Relaxed structures: Ga3PAsSb

The amount of Sn in Ga3PAsSb was varied, by putting it in place of one Ga atom (next to 1 P and 3 Sb) in cells of 24 and 12 atoms. In each cell the atoms and the lattice relaxed.

Sn substituting for Ga (next to 1 P and 3 Sb) in Ga3PAsSb (P3m1), 8.33% Sn, relaxed in PBEsol (VASP):
{"group": "P3m1", "cell": {"a": 8.207, "c": 10.04}, "sites": [["As", "1b", "1/3", "2/3", 0.9043], ["As", "3d", 0.3349, 0.1674, 0.9086], ["Ga", "1b", "1/3", "2/3", 0.6589], ["Ga", "1c", "2/3", "1/3", 0.9863], ["Ga", "3d", 0.167, 0.334, 0.9793], ["Ga", "3d", 0.3375, 0.1688, 0.6627], ["Ga", "3d", 0.5027, 0.0054, 0.3594], ["P", "1a", 0, 0, 0.6043], ["P", "3d", 0.5001, 0.0002, 0.5927], ["Sb", "1c", "2/3", "1/3", 0.2514], ["Sb", "3d", 0.1775, 0.355, 0.2451], ["Sn", "1a", 0, 0, 0.3517]]}

Sn substituting for Ga (next to 1 P and 3 Sb) in Ga3PAsSb (P3m1), 16.7% Sn, relaxed in PBEsol (VASP):
12
Lattice="4.0773 0 0 -2.0387 3.5311 0 0 0 20.6485" pbc="T T T"
Sb 0 0 2.289
Sn 2.039 1.177 3.793
P 2.039 1.177 6.4
Ga 0 2.354 7.088
As 0 2.354 9.535
Ga 0 0 10.325
Sb 0 0 12.959
Ga 2.039 1.177 13.976
P 2.039 1.177 16.326
Ga 0 2.354 16.992
As 0 2.354 19.478
Ga 0 0 20.217
